RuCuAl2 (Fm-3m)

The starting structure is a calculated one from the Alexandria database (agm002133370).

How was it computed?
Structure relaxed by r2SCAN in the program VASP. Relaxed separately: the hybrid HSE06 (VASP).

Computing times, on virtual CPUs of a shared Intel Xeon server
Method | k-points | One run
r2SCAN (VASP) | 10×10×10 | not given
r2SCAN+SOC (VASP) | 10×10×10 | not given
MS-B86bl (VASP) | 10×10×10 | not given
SCAN (VASP) | 10×10×10 | not given
HSE12s (VASP) | 8×8×8 | not given
HSE06 (VASP) | 8×8×8 | not given
RPA@r2SCAN (VASP) | n/a | not given
PBEsol+DMFT (w2dynamics) | 18×18×18 | 4.8 min on 8 CPUs
One run is the wall time to compute the 4-atom cell from scratch, at fixed geometry with those k-points, plus any analysis of its bands, orbitals and charges, which differs between methods. HSE06 (VASP) takes its exact exchange from every second k-point along each axis. The RPA's time for a cell covers about twenty starts of its program, on the primitive cell and several k-meshes, which count as one run. DMFT's k-points and times are for primitive cells, which can have fewer atoms, and one run covers its bands and all the iterations of its loop.

The thermal expansion is from quasi-harmonic theory to first order, for the perfect crystal. Against 74 measured crystals, r2SCAN's mean coefficient was typically 10% off, and one time in ten 30% or more. PBEsol's was no worse, at 9% and 21%. The phonons were computed in supercells, with k-meshes of their own and a smearing of 0.3 eV. The learned potential's expansion is only a rough guide: typically 10% off PBEsol's, and at times a third or more. A metal's electrons add a small part, which the learned potential leaves out. The heat capacity is that of harmonic phonons and any free electrons at the static lattice, with the work of expansion. Against 65 measured crystals, the heat capacity in r2SCAN or PBEsol was typically 1.5% off, and one time in ten 5% or more. HSE06 tends to make a metal's bands too wide and its moments too large, so a GGA is often nearer to measurement.

Where are the atoms?
The crystal is cubic (Fm-3m). Its primitive cell in JSON:
{"lattice_angstrom": [[0.0, 2.9675, 2.9675], [2.9675, 0.0, 2.9675], [2.9675, 2.9675, 0.0]], "species": ["Al", "Al", "Cu", "Ru"], "fractional": [[0.25, 0.25, 0.25], [0.75, 0.75, 0.75], [0.5, 0.5, 0.5], [0.0, 0.0, 0.0]]}

What does the calculation predict?
Property | r2SCAN | HSE06
Formation energy (eV/atom) | −0.493 | −0.529
Volume per atom (Å³) | 13.07 | 13.11
Mean linear thermal expansion coefficient at 300 K (10⁻⁶/K) | 10.56 | n/a
Heat capacity at constant pressure at 300 K (J/(K·mol of atoms)) | 23.2 | n/a

It has no band gap in r2SCAN, and the states at the Fermi level are mainly Ru d. It has none in HSE12s or HSE06 either. Dynamical mean-field theory (PBEsol+DMFT in w2dynamics; U = 4.7 eV and J = 0.62 eV on Ru d) describes the paramagnet at 600 K. Such results depend on U and J. The paramagnet is a Fermi liquid. It has a mass enhancement of 1.1 and no large unscreened d moment.

What is known of its stability?
At 0 K, r2SCAN finds no imaginary vibration at the zone centre. The RPA's numerical error is about 5 meV per atom in a crystal with a clear gap and 15 in one without, or at times three times that, so it doesn't resolve smaller differences. In RPA@r2SCAN (VASP), at the r2SCAN geometry, this crystal's formation energy from the elements is −0.422 eV/atom.